Relaxed structures from a DFT study of N on O's site in BeO (P63mc)

They can include metastable forms and reference structures, such as a clean host or a free molecule. Learned potentials proposed many of the starting structures, and made any amorphous part.

A periodic cell (Be52NO51, charge +2, net moment 1 μB), relaxed in DD-RSH-CAM:
104
Lattice="6.7271 6.991 0 -2.6908 9.3213 0 4.0363 2.3303 8.741" pbc="T T T"
Be -1.369 8.422 0.101
Be 0.088 10.947 0.1
N 0.456 1.286 1.14
O 1.349 3.881 1.631
O 0.01 6.187 1.639
O 2.696 6.217 1.636
O 5.377 6.214 1.633
O 4.039 8.536 1.627
O 5.393 10.873 1.627
O 4.034 3.881 1.652
O -1.299 8.437 1.706
O 1.347 8.537 1.65
O 0.11 10.874 1.705
O 2.72 10.871 1.653
O 4.019 13.2 1.653
Be 2.709 3.1 2.201
Be 4.014 5.409 2.165
Be 1.367 5.465 2.17
Be 0.036 7.711 2.212
Be 2.654 7.765 2.175
Be -1.153 9.977 2.239
Be 1.408 10.082 2.205
Be 4.048 10.096 2.175
Be 2.688 12.42 2.176
Be 5.366 12.458 2.169
Be 4.038 14.737 2.205
Be 5.108 7.604 2.26
Be 6.735 10.414 2.257
O 2.678 3.11 3.832
O 1.339 5.435 3.813
O 4.029 5.446 3.814
O 0.007 7.753 3.849
O 2.69 7.772 3.819
O 5.376 7.768 3.788
O 8.078 7.758 3.817
O 1.354 10.084 3.841
O 4.038 10.093 3.819
O 6.719 10.1 3.786
O 5.379 12.425 3.815
O 4.028 14.757 3.833
O 2.679 12.429 3.882
Be 3.986 3.912 4.317
Be 6.731 8.54 4.343
Be 2.687 10.829 4.332
Be 4.067 13.223 4.328
Be 1.342 3.897 4.364
Be 2.672 6.228 4.352
Be 5.383 6.205 4.366
Be 1.339 8.536 4.382
Be 4.016 8.555 4.377
Be 0.005 10.867 4.365
Be 5.356 10.881 4.373
Be 6.725 13.202 4.375
Be 5.384 15.521 4.378
O 4.006 3.9 6.004
O 2.661 6.234 5.989
O 5.372 6.229 5.994
O 9.4 8.539 6
O 1.327 8.558 6.025
O 4.02 8.559 6.011
O 6.713 8.553 5.985
O 2.673 10.888 6.007
O 5.356 10.884 6.009
O 8.039 10.884 5.986
Be 2.665 12.44 6.046
O 4.012 13.21 6.003
O 6.699 13.206 6.02
O 5.359 15.532 6.016
Be 2.623 3.089 6.487
Be 4.011 5.501 6.486
Be 2.667 7.787 6.542
Be 5.37 7.786 6.534
Be 8.049 7.763 6.536
Be 6.697 10.103 6.532
Be 8.045 12.44 6.531
Be 4.016 14.768 6.549
Be 6.708 14.761 6.55
Be 1.322 10.104 6.552
Be 4.022 10.109 6.552
Be 5.363 12.429 6.555
O 3.983 5.513 8.122
O 9.323 10.102 8.124
O 6.698 5.43 8.212
O 2.663 7.795 8.199
O 5.366 7.778 8.186
O 8.05 7.77 8.192
O 3.997 10.127 8.207
O 6.683 10.105 8.185
O 5.336 12.44 8.213
O 8.049 12.436 8.191
O 6.704 14.763 8.206
O 8.055 17.113 8.217
Be 3.798 4.018 8.458
Be 5.363 6.235 8.705
Be 4.025 8.544 8.724
Be 9.383 8.548 8.706
Be 6.706 8.552 8.716
Be 5.354 10.88 8.74
Be 8.004 10.882 8.698
O 2.5 12.533 8.711
Be 6.72 13.214 8.733
Be 9.376 13.251 8.7
Be 5.37 15.549 8.728
Be 8.041 15.537 8.731

A periodic cell (Be52NO51, charge +1, net moment 2 μB), relaxed in DD-RSH-CAM:
104
Lattice="6.7271 6.991 0 -2.6908 9.3213 0 4.0363 2.3303 8.741" pbc="T T T"
N 6.582 8.462 1.509
O 1.337 3.885 1.654
O 4.025 3.874 1.654
O 0 6.211 1.654
O 2.69 6.215 1.655
O 5.363 6.207 1.662
O -1.338 8.543 1.653
O 1.342 8.543 1.656
O 4.021 8.539 1.662
O 0.002 10.862 1.655
O 2.705 10.875 1.653
O 5.387 10.887 1.653
O 4.03 13.219 1.652
Be 2.692 3.103 2.196
Be 4.021 5.415 2.19
Be 1.361 5.466 2.185
Be 0.021 7.739 2.188
Be 2.674 7.767 2.19
Be 1.39 10.095 2.186
Be 4.035 10.094 2.197
Be 2.689 12.43 2.187
Be 5.359 12.468 2.187
Be 4.02 14.761 2.196
Be 5.256 7.699 2.28
Be -1.102 9.95 2.283
Be 6.721 10.379 2.282
O 2.688 3.105 3.841
O 1.345 5.438 3.83
O 4.031 5.435 3.839
O -0.001 7.763 3.833
O 2.682 7.77 3.837
O 8.081 7.759 3.826
O 1.345 10.096 3.831
O 4.039 10.096 3.841
O 6.725 10.109 3.826
O 2.692 12.426 3.836
O 5.383 12.427 3.831
O 4.037 14.761 3.84
O 5.358 7.757 3.867
Be 1.36 3.895 4.386
Be 4.041 3.884 4.365
Be 2.689 6.22 4.373
Be 5.378 6.2 4.386
Be 1.342 8.544 4.38
Be 4.017 8.548 4.396
Be 6.716 8.538 4.367
Be 0.017 10.882 4.386
Be 2.691 10.873 4.368
Be 5.361 10.884 4.394
Be 4.036 13.205 4.367
Be 6.727 13.203 4.38
Be 5.379 15.512 4.393
O 4.04 3.885 6.015
O 2.687 6.218 6.014
O 5.388 6.212 6.018
O 1.345 8.548 6.025
O 4.032 8.548 6.031
O 6.731 8.548 6.008
O 9.42 8.547 6.016
O 2.691 10.871 6.011
O 5.38 10.875 6.025
O 8.076 10.879 6.016
O 4.045 13.206 6.01
O 6.73 13.207 6.024
O 5.38 15.534 6.025
Be 2.688 3.106 6.534
Be 4.037 5.455 6.524
Be 5.383 7.769 6.548
Be 2.709 12.421 6.52
Be 2.687 7.77 6.557
Be 8.075 7.768 6.553
Be 1.347 10.098 6.556
Be 4.033 10.098 6.558
Be 6.73 10.101 6.552
Be 5.388 12.431 6.555
Be 8.074 12.432 6.556
Be 4.038 14.755 6.557
Be 6.73 14.76 6.56
O 6.727 5.436 8.212
O 4.043 5.458 8.165
O 2.69 7.77 8.21
O 5.389 7.772 8.202
O 8.074 7.77 8.204
O 4.039 10.096 8.209
O 6.73 10.098 8.203
O 9.42 10.099 8.184
O 2.715 12.424 8.164
O 5.388 12.429 8.208
O 8.08 12.428 8.212
O 6.728 14.76 8.21
O 8.076 17.096 8.212
Be 4.074 3.904 8.557
Be 5.383 6.222 8.717
Be 4.039 8.543 8.731
Be 6.731 8.547 8.737
Be 9.416 8.546 8.734
Be 2.697 10.876 8.717
Be 5.385 10.875 8.735
Be 8.072 10.874 8.733
Be 4.044 13.203 8.719
Be 6.732 13.208 8.737
Be 9.421 13.211 8.717
Be 5.383 15.537 8.738
Be 8.07 15.54 8.736

A periodic cell (Be52NO51, net moment 1 μB), relaxed in DD-RSH-CAM:
104
Lattice="6.7271 6.991 0 -2.6908 9.3213 0 4.0363 2.3303 8.741" pbc="T T T"
Be 1.355 3.89 0.006
Be 0.005 6.212 0
Be 2.693 6.213 0.001
Be 5.38 6.202 0.007
Be -1.34 8.532 0.007
Be 1.349 8.541 0.001
Be 4.028 8.545 0.007
Be 0.013 10.875 0.007
Be 2.695 10.874 0.002
Be 5.377 10.88 0.008
Be 1.348 13.203 0.001
Be 4.038 13.204 0.002
O 1.361 3.91 1.649
O 5.36 6.188 1.649
O -1.326 8.519 1.649
O 4.009 8.541 1.649
O 0.035 10.866 1.649
O 5.375 10.906 1.649
O 4.034 3.875 1.652
O 0.006 6.216 1.651
O 2.69 6.215 1.653
O 1.349 8.539 1.651
O 2.702 10.874 1.651
O 4.034 13.211 1.651
N 6.729 8.543 1.796
Be 2.688 3.099 2.183
Be 1.351 5.444 2.183
Be 4.03 5.424 2.183
Be 5.342 7.743 2.184
Be 0.008 7.76 2.184
Be 2.686 7.766 2.183
Be -1.301 10.071 2.18
Be 1.363 10.094 2.183
Be 4.048 10.096 2.183
Be 6.729 10.145 2.183
Be 2.693 12.427 2.183
Be 5.379 12.441 2.183
Be 4.035 14.766 2.183
O 2.691 3.102 3.84
O 1.35 5.44 3.838
O 4.033 5.43 3.84
O 0.006 7.762 3.839
O 2.689 7.766 3.838
O 5.368 7.757 3.849
O 8.09 7.756 3.848
O 1.355 10.094 3.837
O 4.044 10.095 3.837
O 6.73 10.114 3.849
O 2.693 12.426 3.839
O 5.383 12.433 3.837
O 4.038 14.76 3.837
Be 1.346 3.887 4.367
Be 4.036 3.879 4.362
Be 2.691 6.215 4.367
Be 5.382 6.211 4.367
Be 1.347 8.542 4.371
Be 4.035 8.541 4.371
Be 6.729 8.542 4.354
Be 0.006 10.867 4.367
Be 2.698 10.869 4.363
Be 5.385 10.878 4.371
Be 4.04 13.208 4.363
Be 6.73 13.204 4.371
Be 5.387 15.531 4.371
O 4.04 3.881 6.027
O 2.694 6.214 6.021
O 5.385 6.209 6.02
O 1.348 8.546 6.024
O 4.037 8.545 6.023
O 6.73 8.543 6.016
O 9.422 8.544 6.02
O 2.694 10.874 6.017
O 5.381 10.876 6.023
O 8.078 10.875 6.021
O 4.039 13.203 6.017
O 6.731 13.204 6.024
O 5.383 15.53 6.024
Be 2.683 3.099 6.535
Be 4.04 5.449 6.535
Be 5.385 7.767 6.548
Be 8.074 7.764 6.549
Be 6.728 10.096 6.548
Be 2.707 12.42 6.534
Be 2.693 7.769 6.555
Be 1.348 10.097 6.556
Be 4.039 10.096 6.554
Be 5.387 12.427 6.555
Be 8.075 12.428 6.557
Be 4.04 14.755 6.557
Be 6.73 14.758 6.557
O 4.039 5.433 8.201
O 6.729 5.434 8.209
O 2.695 7.768 8.205
O 5.385 7.767 8.199
O 8.072 7.766 8.201
O 4.041 10.096 8.203
O 6.729 10.094 8.199
O 9.423 10.097 8.202
O 2.692 12.427 8.2
O 5.386 12.425 8.205
O 8.077 12.425 8.209
O 6.73 14.757 8.208
O 8.076 17.089 8.209
Be 4.04 3.882 8.556

A periodic cell (Be52NO51, charge -1), relaxed in DD-RSH-CAM:
104
Lattice="6.7271 6.991 0 -2.6908 9.3213 0 4.0363 2.3303 8.741" pbc="T T T"
Be 1.337 3.881 0.004
Be 5.379 6.225 0.004
Be 4.048 8.542 0.005
Be -1.346 8.556 0.005
Be -0.008 10.869 0.006
Be 2.694 10.872 0.001
Be 5.394 10.872 0.007
Be 4.036 13.21 0.001
Be -0.001 1.556 0.054
O 1.366 3.91 1.645
O 4.037 3.879 1.645
O 0.004 6.215 1.649
O 2.691 6.217 1.649
O 5.363 6.185 1.645
O -1.331 8.514 1.645
O 1.344 8.547 1.649
O 4.002 8.546 1.647
O 0.034 10.874 1.645
O 2.698 10.88 1.648
O 5.364 10.908 1.647
O 4.034 13.208 1.647
N 6.731 8.546 1.661
Be 2.682 3.098 2.178
Be 1.348 5.433 2.178
Be 4.037 5.433 2.179
Be -0.002 7.768 2.178
Be 2.69 7.77 2.178
Be 5.419 7.789 2.167
Be -1.38 10.116 2.173
Be 1.349 10.104 2.18
Be 4.051 10.092 2.175
Be 6.727 10.06 2.17
Be 2.691 12.431 2.181
Be 5.381 12.431 2.18
Be 4.033 14.773 2.177
O 2.689 3.104 3.839
O 1.346 5.445 3.836
O 4.03 5.435 3.836
O 0.005 7.765 3.836
O 2.685 7.768 3.835
O 1.355 10.094 3.837
O 4.042 10.095 3.836
O 2.694 12.426 3.836
O 5.383 12.435 3.837
O 4.038 14.762 3.838
O 5.361 7.759 3.862
O 8.093 7.756 3.866
O 6.726 10.121 3.865
Be 6.727 8.545 4.326
Be 1.338 3.885 4.366
Be 4.033 3.883 4.365
Be 2.69 6.217 4.369
Be 5.379 6.222 4.366
Be 1.346 8.544 4.371
Be 4.039 8.538 4.37
Be -0.001 10.868 4.368
Be 2.698 10.87 4.366
Be 5.388 10.877 4.371
Be 4.039 13.211 4.366
Be 6.728 13.208 4.37
Be 5.386 15.541 4.37
O 4.036 3.883 6.013
O 2.69 6.216 6.019
O 5.387 6.213 6.018
O 1.344 8.545 6.025
O 4.034 8.548 6.027
O 6.728 8.547 6.021
O 9.422 8.544 6.02
O 2.689 10.872 6.016
O 5.379 10.877 6.027
O 8.075 10.881 6.019
O 4.038 13.207 6.016
O 6.728 13.204 6.024
O 5.381 15.532 6.027
Be 5.387 7.769 6.549
Be 2.69 3.107 6.56
Be 4.041 5.438 6.556
Be 2.692 7.769 6.556
Be 8.07 7.772 6.55
Be 1.343 10.102 6.558
Be 4.035 10.101 6.558
Be 6.731 10.096 6.552
Be 2.691 12.428 6.558
Be 5.38 12.427 6.557
Be 8.076 12.427 6.558
Be 4.035 14.757 6.558
Be 6.725 14.759 6.555
O 6.726 5.435 8.205
O 4.037 5.462 8.178
O 2.69 7.775 8.203
O 5.384 7.773 8.201
O 8.067 7.762 8.203
O 4.038 10.095 8.204
O 6.725 10.099 8.205
O 9.399 10.087 8.181
O 2.711 12.417 8.18
O 5.389 12.426 8.204
O 8.076 12.433 8.204
O 6.729 14.757 8.204
O 8.072 17.089 8.205
Be 4.039 8.544 8.739
Be 6.727 8.546 8.737
Be 5.382 10.873 8.739
Be 5.378 15.534 8.74
